Relaxed structures: Li3TaO4

In Li3TaO4, one Li atom in 12 (site 3 of 3) was replaced by Co or Pt. All runs used one cell of 32 atoms, in which the atoms and the lattice relaxed.

Co substituting for Li (site 3 of 3) in Li3TaO4 (C2/c), 1 in 12, spin-polarized, relaxed in HSE06:
32
Lattice="4.266 -4.2614 -0.032 4.2707 4.266 0.0105 -4.2561 0.0396 8.2662" pbc="T T T"
O 4.277 -3.12 0.874
O 4.287 0.909 0.919
Li 6.445 1.011 0.894
Li 4.058 3.396 1.025
Ta 4.421 -1.218 1.057
O 2.301 -1.074 1.144
O 6.292 -1.073 1.098
Li 2.163 1.045 1.102
O 0.127 -1.053 3.02
O 4.131 -0.936 3.026
Li 4.259 1.093 2.978
Co -0.016 1.203 3.045
Ta 2.007 -1.19 3.101
Li 2.379 3.463 3.118
O 2.062 -3.077 3.162
O 2.166 0.955 3.185
Li 4.322 -0.961 5.084
O 2.143 -0.895 5.05
O 2.152 3.109 5.104
Li 1.921 -3.401 5.15
Ta 2.275 1.236 5.158
Li 0.012 -1.038 5.263
O 0.145 1.074 5.273
O 4.145 1.099 5.25
Li 2.122 -1.037 7.124
O 1.991 1.082 7.115
Li 0.211 -3.381 7.206
O -2.01 1.078 7.168
Ta -0.136 1.215 7.233
Li -2.167 -1.003 7.335
O 0.008 -0.897 7.349
O -0.003 3.094 7.303

Co substituting for Li (site 3 of 3) in Li3TaO4 (C2/c), 1 in 12, spin-polarized, relaxed in PBEsol:
32
Lattice="4.2048 -4.2215 -0.0482 4.2478 4.2645 0.0096 -4.2306 0.0351 8.267" pbc="T T T"
O 4.217 -3.118 0.9
O 4.249 0.936 0.918
Li 6.384 1.015 0.907
Li 4.084 3.359 1.034
Ta 4.369 -1.198 1.052
O 6.248 -1.056 1.07
O 2.254 -1.046 1.127
Li 2.136 1.037 1.083
O 0.12 -1.007 3.042
O 4.128 -0.889 3.044
Li 4.224 1.135 2.987
Co -0.053 1.259 3.041
O 2.035 -3.092 3.124
Ta 2.023 -1.185 3.097
Li 2.347 3.431 3.11
O 2.106 0.989 3.158
O 2.127 -0.886 5.048
Li 1.898 -3.349 5.138
Li 4.264 -0.908 5.108
Ta 2.228 1.251 5.135
O 2.122 3.131 5.118
Li -0.007 -1.028 5.212
O 0.097 1.081 5.241
O 4.109 1.13 5.207
Li 2.082 -1.007 7.13
O 1.977 1.082 7.103
Li 0.133 -3.314 7.193
O -2.026 1.082 7.176
Ta -0.146 1.216 7.226
Li -2.163 -0.997 7.307
O -0.013 -0.902 7.333
O -0.002 3.1 7.286

Co substituting for Li (site 3 of 3) in Li3TaO4 (C2/c), 1 in 12, spin-polarized, relaxed in r2SCAN:
32
Lattice="4.2415 -4.2439 -0.0409 4.2619 4.2642 0.0098 -4.2487 0.0396 8.2747" pbc="T T T"
O 4.253 -3.127 0.885
O 4.272 0.926 0.918
Li 6.421 1.006 0.897
Li 4.076 3.368 1.027
Ta 4.401 -1.214 1.056
O 2.277 -1.061 1.136
O 6.277 -1.068 1.082
Li 2.154 1.038 1.093
O 0.12 -1.029 3.036
O 4.132 -0.914 3.039
Li 4.243 1.107 2.983
Co -0.033 1.23 3.045
O 2.048 -3.088 3.144
Ta 2.011 -1.191 3.102
Li 2.357 3.443 3.117
O 2.14 0.976 3.177
Li 1.914 -3.372 5.15
O 2.137 -0.895 5.054
Li 4.3 -0.932 5.101
O 2.139 3.123 5.118
Li 0.005 -1.029 5.248
O 4.135 1.116 5.232
Ta 2.259 1.247 5.153
O 0.119 1.078 5.261
Li 2.103 -1.021 7.133
O 1.988 1.082 7.116
Li 0.172 -3.344 7.207
O -2.022 1.083 7.181
Ta -0.145 1.218 7.235
Li -2.17 -0.996 7.33
O -0.004 -0.903 7.346
O -0.005 3.101 7.296

Pt substituting for Li (site 3 of 3) in Li3TaO4 (C2/c), 1 in 12, spin-polarized, relaxed in HSE06:
32
Lattice="4.132 -4.2314 0.0115 4.1267 4.2258 0.0061 -4.0759 -0.0037 9.0281" pbc="T T T"
O 4.116 -3.102 0.743
Li 1.997 0.948 0.939
O 4.177 0.923 0.928
Li 6.261 0.947 0.926
Ta 4.243 -1.256 1.121
Li 4.043 3.344 1.091
O 6.117 -1.118 1.208
O 2.178 -1.056 1.425
O 4.092 -0.75 3.13
Li 4.07 1.186 3.061
Ta 2.056 -1.163 3.433
O 0.15 -1.072 3.365
Pt -0.019 1.283 3.439
Li 2.146 3.364 3.401
O 1.992 -3.069 3.541
O 2.101 0.988 3.677
O 2.19 -0.957 5.412
Li 0.042 -1.097 5.635
Li 1.97 -3.331 5.709
Ta 2.197 1.135 5.728
O 2.053 3.01 5.651
Li 4.198 -0.97 5.838
O 4.061 1.058 5.863
O 0.158 0.827 6.059
O 2.042 0.995 7.738
Li -2.048 -1.018 7.803
Li 0.138 -3.314 7.874
O -1.933 1.024 7.873
Li 2.117 -1.087 7.981
Ta -0.06 1.128 7.985
O 0.055 3.012 7.956
O 0.024 -0.96 8.199

Pt substituting for Li (site 3 of 3) in Li3TaO4 (C2/c), 1 in 12, spin-polarized, relaxed in PBEsol:
32
Lattice="4.1094 -4.241 -0.0119 4.1192 4.2502 -0.0003 -4.093 0.007 8.9299" pbc="T T T"
O 4.109 -3.124 0.712
O 4.164 0.93 0.932
Li 6.241 0.95 0.929
Li 2.012 0.966 0.979
Ta 4.233 -1.273 1.107
Li 4.055 3.364 1.085
O 6.112 -1.118 1.197
O 2.162 -1.058 1.371
Li 4.053 1.225 3.023
O 4.082 -0.697 3.119
O 0.137 -1.071 3.322
Ta 2.067 -1.164 3.384
Pt -0.041 1.301 3.405
Li 2.143 3.375 3.357
O 1.993 -3.091 3.471
O 2.044 1.013 3.562
O 2.154 -0.937 5.358
Li 0.016 -1.107 5.548
Li 1.958 -3.347 5.629
Ta 2.136 1.173 5.637
O 2.014 3.053 5.554
Li 4.151 -0.926 5.712
O 4.016 1.089 5.731
O 0.106 0.819 5.971
O 2.013 1.033 7.64
Li 0.094 -3.315 7.752
Li 2.061 -1.072 7.818
Li -2.065 -1.024 7.763
O -1.974 1.042 7.778
O 0.024 3.047 7.85
Ta -0.099 1.156 7.9
O 0 -0.95 8.086

Pt substituting for Li (site 3 of 3) in Li3TaO4 (C2/c), 1 in 12, spin-polarized, relaxed in r2SCAN:
32
Lattice="4.1405 -4.2413 0.0002 4.1393 4.2399 0.0048 -4.0999 0.0048 8.9389" pbc="T T T"
O 4.14 -3.124 0.715
O 4.185 0.927 0.932
Li 6.28 0.942 0.905
Li 2.017 0.955 0.965
Ta 4.26 -1.276 1.112
Li 4.062 3.351 1.081
O 6.137 -1.122 1.202
O 2.181 -1.062 1.382
Li 4.079 1.203 3.033
O 4.097 -0.724 3.125
O 0.142 -1.065 3.33
Ta 2.059 -1.166 3.394
Pt -0.047 1.308 3.407
Li 2.159 3.371 3.369
O 1.982 -3.084 3.495
O 2.074 1.004 3.603
O 2.183 -0.949 5.375
Li 1.97 -3.342 5.643
Li 0.039 -1.097 5.598
O 2.053 3.039 5.582
Li 4.201 -0.952 5.736
Ta 2.192 1.161 5.664
O 4.064 1.074 5.77
O 0.145 0.833 5.98
O 2.04 1.02 7.667
Li 0.133 -3.329 7.774
Li 2.097 -1.081 7.841
Li -2.063 -1.022 7.769
O -1.957 1.034 7.787
Ta -0.083 1.147 7.905
O 0.039 3.036 7.864
O 0.019 -0.956 8.095
